Relaxed structures: Ba2Au4AlGe3

One point defect at a time was put into Ba2Au4AlGe3: Al-on-Au antisite (site 3 of 3); Ge-on-Au antisite (site 3 of 3); Ba interstitial. The perfect cell has 30 atoms. Its lattice was held, and the atoms relaxed.

Ba2Au4AlGe3 (P-4m2), relaxed in PBEsol:
{"group": "P-4m2", "cell": {"a": 4.533, "c": 10.693}, "sites": [["Al", "1c", 0.5, 0.5, 0.5], ["Au", "1a", 0, 0, 0], ["Au", "1b", 0.5, 0.5, 0], ["Au", "2g", 0, 0.5, 0.3758], ["Ba", "2g", 0, 0.5, 0.7541], ["Ge", "1d", 0, 0, 0.5], ["Ge", "2g", 0, 0.5, 0.1289]]}

A neutral Al-on-Au antisite (site 3 of 3) in Ba2Au4AlGe3 (P-4m2), 30-atom cell, relaxed in r2SCAN:
30
Lattice="4.5794 4.5794 0 -9.1589 4.5794 0 0 0 10.8029" pbc="T T T"
Au -2.333 2.281 0.001
Au -4.579 4.579 0.004
Au -6.826 6.878 0.001
Ge -6.864 4.581 1.38
Ge -2.295 4.578 1.38
Ge 2.29 4.579 1.399
Ba 0 2.29 2.616
Ba -4.571 6.884 2.658
Ba -0.009 6.854 2.658
Au -6.868 4.589 4.077
Au -2.291 4.57 4.077
Au 2.29 4.579 4.085
Ge 0.008 0.065 5.417
Al -2.322 2.287 5.388
Ge -0.008 4.515 5.417
Ge -4.579 4.579 5.37
Al -6.837 6.872 5.388
Al -2.29 6.869 5.379
Au -4.559 6.885 6.703
Au -0.021 6.854 6.703
Al 0 2.29 6.839
Ba -6.848 4.582 8.139
Ba -2.311 4.576 8.139
Ba 2.29 4.579 8.139
Ge -4.566 6.864 9.407
Ge -0.013 6.874 9.407
Ge 0 2.29 9.484
Au 0.01 4.612 10.801
Au -2.29 6.869 10.789
Au -4.59 9.126 10.801

A neutral Al-on-Au antisite (site 3 of 3) in Ba2Au4AlGe3 (P-4m2), 30-atom cell, relaxed in PBEsol:
30
Lattice="4.5327 4.5327 0 -9.0654 4.5327 0 0 0 10.6933" pbc="T T T"
Au -2.312 2.253 0.002
Au 0.014 4.573 0
Au -6.753 6.812 0.002
Au -4.546 9.026 0
Ge -6.798 4.536 1.371
Ge -2.268 4.529 1.371
Ge 2.266 4.533 1.401
Ba 0 2.266 2.596
Ba -4.523 6.808 2.637
Ba -0.01 6.79 2.637
Au -6.8 4.539 4.01
Au -2.265 4.526 4.01
Au 2.266 4.533 4.028
Al -2.3 2.267 5.331
Ge -4.533 4.533 5.318
Al -6.765 6.799 5.331
Al -2.266 6.799 5.324
Ge 0.008 0.049 5.359
Ge -0.008 4.483 5.359
Au -4.514 6.809 6.659
Au -0.019 6.789 6.659
Al 0 2.266 6.789
Ba -6.786 4.54 8.049
Ba -2.279 4.526 8.049
Ba 2.266 4.533 8.045
Ge -4.548 2.277 9.297
Ge -4.517 6.788 9.297
Ge 0 2.266 9.403
Au -4.533 4.533 10.69
Au -2.266 6.799 10.68

A neutral Ge-on-Au antisite (site 3 of 3) in Ba2Au4AlGe3 (P-4m2), 30-atom cell, relaxed in r2SCAN:
30
Lattice="4.5794 4.5794 0 -9.1589 4.5794 0 0 0 10.8029" pbc="T T T"
Au -2.356 2.265 0.004
Au 0.033 4.654 0.02
Au -6.803 6.894 0.004
Au -4.612 9.085 0.02
Ge -6.874 4.584 1.366
Ge -2.285 4.575 1.366
Ge 2.29 4.579 1.434
Ba 0 2.29 2.628
Ba -4.589 2.301 2.662
Ba -4.57 6.857 2.662
Au -6.884 4.588 4.071
Au -2.275 4.571 4.071
Au 2.29 4.579 4.133
Ge 0.015 0.024 5.398
Al -2.289 2.302 5.378
Ge -4.579 4.579 5.369
Ge -0.015 4.555 5.398
Al -6.87 6.857 5.378
Al -2.29 6.869 5.381
Au -4.582 2.295 6.701
Au -4.577 6.864 6.701
Ge 0 2.29 6.83
Ba -6.884 4.598 8.136
Ba -2.275 4.561 8.136
Ba 2.29 4.579 8.117
Ge -4.596 2.309 9.381
Ge -4.563 6.85 9.381
Ge 0 2.29 9.565
Au -4.579 4.579 10.777
Au -2.29 6.869 10.774

A neutral Ge-on-Au antisite (site 3 of 3) in Ba2Au4AlGe3 (P-4m2), 30-atom cell, relaxed in PBEsol:
30
Lattice="4.5327 4.5327 0 -9.0654 4.5327 0 0 0 10.6933" pbc="T T T"
Au -2.334 2.242 0.005
Au 0.03 4.606 0.016
Au -6.731 6.823 0.005
Au -4.563 8.992 0.016
Ge -6.805 4.538 1.363
Ge -2.261 4.528 1.363
Ge 2.266 4.533 1.427
Ba -4.543 2.279 2.643
Ba 0 2.266 2.606
Ba -4.522 6.787 2.643
Au -6.813 4.543 4.009
Au -2.253 4.523 4.009
Au 2.266 4.533 4.067
Ge 0.014 0.021 5.344
Al -2.266 2.277 5.326
Ge -4.533 4.533 5.316
Ge -0.014 4.512 5.344
Al -6.799 6.788 5.326
Al -2.266 6.799 5.323
Au -4.537 2.271 6.651
Au -4.529 6.794 6.651
Ge 0 2.266 6.79
Ba -2.25 4.511 8.044
Ba 2.266 4.533 8.025
Ba -6.815 4.554 8.044
Ge -4.552 2.287 9.274
Ge -4.513 6.778 9.274
Ge 0 2.266 9.468
Au -4.533 4.533 10.669
Au -2.266 6.799 10.667

A neutral Ba interstitial in Ba2Au4AlGe3 (P-4m2), 30-atom cell, relaxed in r2SCAN:
31
Lattice="4.5794 4.5794 0 -9.1589 4.5794 0 0 0 10.8029" pbc="T T T"
Ge -2.294 4.579 1.105
Ge -6.774 4.531 1.377
Ge 2.186 4.628 1.377
Ba -0.482 2.294 2.432
Ba -4.105 6.865 2.432
Ba -0.004 6.869 2.578
Au 2.286 2.29 2.69
Au -2.294 4.579 3.932
Au -6.844 4.452 4.067
Au 2.257 4.707 4.067
Ge -4.533 4.593 5.24
Ge -0.055 4.566 5.24
Al 2.286 2.29 5.288
Al -2.308 2.35 5.314
Ge 4.575 4.579 5.283
Al -2.28 6.809 5.314
Au -0.004 6.869 6.514
Au 0.001 2.3 6.574
Au -4.589 6.859 6.574
Ba -6.836 4.524 7.81
Ba 2.248 4.635 7.81
Ba -2.294 4.579 7.934
Ge -0.004 6.869 9.076
Ge -0.503 2.269 9.161
Ge -4.085 6.89 9.161
Ba 2.286 2.29 10.167
Au -2.58 2.351 10.586
Au -4.632 4.577 10.605
Au 0.044 4.581 10.605
Au 4.575 4.579 10.598
Au -2.008 6.808 10.586

A neutral Ba interstitial in Ba2Au4AlGe3 (P-4m2), 30-atom cell, relaxed in PBEsol:
31
Lattice="4.5327 4.5327 0 -9.0654 4.5327 0 0 0 10.6933" pbc="T T T"
Ge -2.271 4.533 1.116
Ge -6.718 4.481 1.332
Ge 2.177 4.585 1.332
Ba -0.48 2.272 2.412
Ba -4.061 6.793 2.412
Au 2.262 2.266 2.609
Ba -0.004 6.799 2.59
Au -2.27 4.533 3.859
Au -6.78 4.418 4
Au 2.24 4.648 4
Al 2.262 2.266 5.236
Ge -0.049 4.499 5.189
Ge 4.529 4.533 5.237
Ge -4.492 4.566 5.189
Al -2.257 2.326 5.262
Al -2.283 6.739 5.262
Au -0.004 6.799 6.427
Au 0.017 2.271 6.557
Au -4.558 6.794 6.557
Ba -6.77 4.47 7.727
Ba 2.229 4.596 7.727
Ba -2.27 4.533 7.844
Ge -0.004 6.799 8.949
Ge -0.525 2.25 9.104
Ge -4.016 6.815 9.104
Ba 2.262 2.267 10.006
Au -2.594 2.304 10.52
Au -4.572 4.537 10.479
Au 0.031 4.528 10.479
Au 4.529 4.533 10.518
Au -1.947 6.761 10.52
